Relaxed structures: Hf3GeO8

One point defect at a time was put into Hf3GeO8: Hf vacancy; H interstitial; F interstitial. The perfect cell has 24 atoms. Its lattice was held, and the atoms relaxed.

A neutral H interstitial in Hf3GeO8 (P-43m), 24-atom cell, relaxed in PBE (VASP):
25
Lattice="-5.0604 0 -5.0604 5.0604 0 -5.0604 0 -5.0604 5.0604" pbc="T T T"
O -1.572 -1.508 -6.612
O 1.01 -1.012 -6.093
Hf -2.566 -2.478 -5.07
Hf 2.474 -2.493 -5.069
Ge 0.007 -5.03 -5.017
O 1.047 -3.899 -4.126
O -1.126 -1.025 -4.074
O 3.919 -1.045 -4.147
O -1.557 -3.552 -3.619
O -3.678 -1.46 -3.644
O 1.472 -1.497 -3.556
Hf 2.297 -4.962 -2.637
Hf -0.005 -2.607 -2.609
Hf 4.999 -2.513 -2.558
O -1.618 -1.516 -1.68
O -3.557 -3.47 -1.576
O 1.49 -3.473 -1.506
H -1.099 -0.695 -1.474
O 4 -4.104 -1.106
O 0.961 -0.99 -1.093
O -1.11 -3.959 -1.027
Ge -0.064 -5.034 -0.008
O 0.979 -3.993 1.032
O -1.599 -3.498 1.508
Hf 2.484 -5.034 2.505

A neutral F interstitial in Hf3GeO8 (P-43m), 24-atom cell, spin-polarized, relaxed in PBE (VASP):
{"group": "I-4m2", "cell": {"a": 7.157, "c": 10.121}, "sites": [["F", "2a", 0, 0, 0], ["Ge", "4e", 0, 0, 0.2525], ["Hf", "2c", 0, 0.5, 0.25], ["Hf", "2d", 0, 0.5, 0.75], ["Hf", "8g", 0.244, 0.244, 0], ["O", "8i", 0, 0.2063, 0.3528], ["O", "8i", 0, 0.2217, 0.8341], ["O", "8i", 0, 0.3022, 0.1031], ["O", "8i", 0, 0.3027, 0.5903]]}
